Relaxed structures: Hf5Bi4

In Hf5Bi4, every Bi atom was replaced by P, As or Sb. Each began in the structure of Hf5Bi4, and the atoms and the lattice relaxed within its symmetry.

Hf5Bi4 (I4/m), relaxed in BEEF-vdW (VASP):
{"group": "I4/m", "cell": {"a": 11.066, "c": 3.868}, "sites": [["Bi", "8h", 0.0507, 0.2932, 0], ["Hf", "2a", 0, 0, 0], ["Hf", "8h", 0.1291, 0.8155, 0.5]]}

Hf5Bi4 (I4/m), relaxed in LDA (VASP):
{"group": "I4/m", "cell": {"a": 10.801, "c": 3.782}, "sites": [["Bi", "8h", 0.0508, 0.2938, 0], ["Hf", "2a", 0, 0, 0], ["Hf", "8h", 0.129, 0.8144, 0.5]]}

Hf5P4 (I4/m), relaxed in PBEsol (our DFT code):
{"group": "I4/m", "cell": {"a": 10.214, "c": 3.524}, "sites": [["Hf", "2a", 0, 0, 0], ["Hf", "8h", 0.1115, 0.7823, 0.5], ["P", "8h", 0.0785, 0.2439, 0]]}

Hf5P4 (I4/m), relaxed in BEEF-vdW (VASP):
{"group": "I4/m", "cell": {"a": 10.286, "c": 3.566}, "sites": [["Hf", "2a", 0, 0, 0], ["Hf", "8h", 0.1126, 0.7838, 0.5], ["P", "8h", 0.0772, 0.2459, 0]]}

Hf5As4 (I4/m), relaxed in PBEsol (our DFT code):
{"group": "I4/m", "cell": {"a": 10.416, "c": 3.627}, "sites": [["As", "8h", 0.0705, 0.2562, 0], ["Hf", "2a", 0, 0, 0], ["Hf", "8h", 0.1175, 0.792, 0.5]]}

Hf5As4 (I4/m), relaxed in BEEF-vdW (VASP):
{"group": "I4/m", "cell": {"a": 10.513, "c": 3.678}, "sites": [["As", "8h", 0.069, 0.2588, 0], ["Hf", "2a", 0, 0, 0], ["Hf", "8h", 0.1186, 0.7939, 0.5]]}

Hf5Sb4 (I4/m), relaxed in PBEsol (our DFT code):
{"group": "I4/m", "cell": {"a": 10.752, "c": 3.736}, "sites": [["Hf", "2a", 0, 0, 0], ["Hf", "8h", 0.1285, 0.8083, 0.5], ["Sb", "8h", 0.054, 0.2846, 0]]}

Hf5Sb4 (I4/m), relaxed in BEEF-vdW (VASP):
{"group": "I4/m", "cell": {"a": 10.899, "c": 3.788}, "sites": [["Hf", "2a", 0, 0, 0], ["Hf", "8h", 0.128, 0.8091, 0.5], ["Sb", "8h", 0.0543, 0.2846, 0]]}

Hf5Sb4 (I4/m), relaxed in LDA (VASP):
{"group": "I4/m", "cell": {"a": 10.66, "c": 3.714}, "sites": [["Hf", "2a", 0, 0, 0], ["Hf", "8h", 0.1284, 0.8088, 0.5], ["Sb", "8h", 0.0538, 0.2851, 0]]}

Hf5Sb4 (I4/m), held on the lattice of Hf5Bi4, relaxed in r2SCAN (our DFT code):
{"group": "I4/m", "cell": {"a": 11.065, "c": 3.851}, "sites": [["Hf", "2a", 0, 0, 0], ["Hf", "8h", 0.1171, 0.805, 0.5], ["Sb", "8h", 0.0668, 0.2708, 0]]}

Hf5Sb4 (I4/m), held on the lattice of Hf5Bi4, relaxed in PBEsol (our DFT code):
{"group": "I4/m", "cell": {"a": 10.891, "c": 3.805}, "sites": [["Hf", "2a", 0, 0, 0], ["Hf", "8h", 0.1242, 0.8073, 0.5], ["Sb", "8h", 0.0589, 0.2785, 0]]}

Hf5Sb4 (I4/m), held on the lattice of Hf5Bi4, relaxed in BEEF-vdW (VASP):
{"group": "I4/m", "cell": {"a": 11.066, "c": 3.869}, "sites": [["Hf", "2a", 0, 0, 0], ["Hf", "8h", 0.123, 0.8085, 0.5], ["Sb", "8h", 0.0597, 0.2781, 0]]}
